Relaxed structures: Ta3NbC4

One point defect at a time was put into Ta3NbC4: C vacancy (site 1 of 3); C vacancy (site 2 of 3); Nb-on-Ta antisite (site 1 of 2). The perfect cell has 32 atoms. Its lattice was held, and the atoms relaxed.

A neutral C vacancy (site 1 of 3) in Ta3NbC4 (Pmmm), 32-atom cell, relaxed in PBEsol (VASP):
{"group": "Fmmm", "cell": {"a": 8.892, "b": 12.572, "c": 12.572}, "sites": [["C", "4b", 0, 0, 0.5], ["C", "8c", 0, 0.25, 0.25], ["C", "8h", 0, 0.2499, 0], ["C", "8i", 0, 0, 0.2497], ["C", "32p", 0.2495, 0.1259, 0.1246], ["Nb", "8d", 0.25, 0, 0.25], ["Nb", "8g", 0.2447, 0, 0.5], ["Ta", "8e", 0.25, 0.25, 0], ["Ta", "8f", 0.25, 0.25, 0.25], ["Ta", "16m", 0, 0.1242, 0.3749], ["Ta", "16m", 0, 0.1282, 0.1289]]}

A neutral C vacancy (site 2 of 3) in Ta3NbC4 (Pmmm), 32-atom cell, relaxed in PBEsol (VASP):
{"group": "Fmm2", "cell": {"a": 8.892, "b": 12.572, "c": 12.572}, "sites": [["C", "4a", 0, 0, 0.2522], ["C", "4a", 0, 0, 0.7508], ["C", "4a", 0, 0, 0.9989], ["C", "8c", 0, 0.2492, 0.4986], ["C", "8c", 0, 0.2497, 0.2512], ["C", "16e", 0.2492, 0.1246, 0.3752], ["C", "16e", 0.2498, 0.1248, 0.6247], ["Nb", "8c", 0, 0.1253, 0.125], ["Nb", "8c", 0, 0.1294, 0.6293], ["Ta", "8b", 0.25, 0.25, 0.0019], ["Ta", "8b", 0.25, 0.25, 0.2498], ["Ta", "8c", 0, 0.125, 0.875], ["Ta", "8c", 0, 0.1286, 0.3712], ["Ta", "8d", 0.2408, 0, 0.0004], ["Ta", "8d", 0.2481, 0, 0.7475]]}

A neutral Nb-on-Ta antisite (site 1 of 2) in Ta3NbC4 (Pmmm), 32-atom cell, relaxed in PBEsol (VASP):
{"group": "Fmm2", "cell": {"a": 8.892, "b": 12.572, "c": 12.572}, "sites": [["C", "8b", 0.25, 0.25, 0.0011], ["C", "8b", 0.25, 0.25, 0.2489], ["C", "8c", 0, 0.125, 0.875], ["C", "8c", 0, 0.125, 0.625], ["C", "8c", 0, 0.1256, 0.1245], ["C", "8c", 0, 0.1256, 0.3756], ["C", "8d", 0.2488, 0, 0.7488], ["C", "8d", 0.25, 0, 0.5011], ["Nb", "4a", 0, 0, 0.2509], ["Nb", "16e", 0.2495, 0.1247, 0.3748], ["Ta", "4a", 0, 0, 0.4989], ["Ta", "4a", 0, 0, 0.7508], ["Ta", "4a", 0, 0, 0.9996], ["Ta", "8c", 0, 0.2497, 0.2508], ["Ta", "8c", 0, 0.25, 0.9993], ["Ta", "16e", 0.2496, 0.1248, 0.1252]]}
